Relaxed structures: AgAlO2

In AgAlO2, one Al atom in 8 was replaced by Si, Cd or Sn. All runs used one cell of 32 atoms, in which the atoms and the lattice relaxed.

Si substituting for Al in AgAlO2 (P63/mmc), 1 in 8, relaxed in PBEsol (VASP):
{"group": "P-3m1", "cell": {"a": 5.72, "c": 12.415}, "sites": [["Ag", "2d", "1/3", "2/3", 0.7497], ["Ag", "6i", 0.1665, 0.3329, 0.252], ["Al", "1b", 0, 0, 0.5], ["Al", "3e", 0, 0.5, 0], ["Al", "3f", 0, 0.5, 0.5], ["O", "2d", "1/3", "2/3", 0.5783], ["O", "2d", "1/3", "2/3", 0.926], ["O", "6i", 0.1578, 0.3156, 0.0762], ["O", "6i", 0.1668, 0.3336, 0.4225], ["Si", "1a", 0, 0, 0]]}

Cd substituting for Al in AgAlO2 (P63/mmc), 1 in 8, spin-polarized, relaxed in PBEsol (VASP):
{"group": "P-3m1", "cell": {"a": 5.88, "c": 12.193}, "sites": [["Ag", "2d", "1/3", "2/3", 0.7488], ["Ag", "6i", 0.1694, 0.3388, 0.2521], ["Al", "1b", 0, 0, 0.5], ["Al", "3e", 0, 0.5, 0], ["Al", "3f", 0, 0.5, 0.5], ["Cd", "1a", 0, 0, 0], ["O", "2d", "1/3", "2/3", 0.5774], ["O", "2d", "1/3", "2/3", 0.9186], ["O", "6i", 0.1664, 0.3327, 0.4228], ["O", "6i", 0.1852, 0.3704, 0.0838]]}

Sn substituting for Al in AgAlO2 (P63/mmc), 1 in 8, relaxed in PBEsol (VASP):
{"group": "P-3m1", "cell": {"a": 5.842, "c": 12.443}, "sites": [["Ag", "2d", "1/3", "2/3", 0.7484], ["Ag", "6i", 0.1676, 0.3352, 0.2549], ["Al", "1b", 0, 0, 0.5], ["Al", "3e", 0, 0.5, 0], ["Al", "3f", 0, 0.5, 0.5], ["O", "2d", "1/3", "2/3", 0.5773], ["O", "2d", "1/3", "2/3", 0.9222], ["O", "6i", 0.1668, 0.3335, 0.4242], ["O", "6i", 0.1767, 0.3535, 0.081], ["Sn", "1a", 0, 0, 0]]}
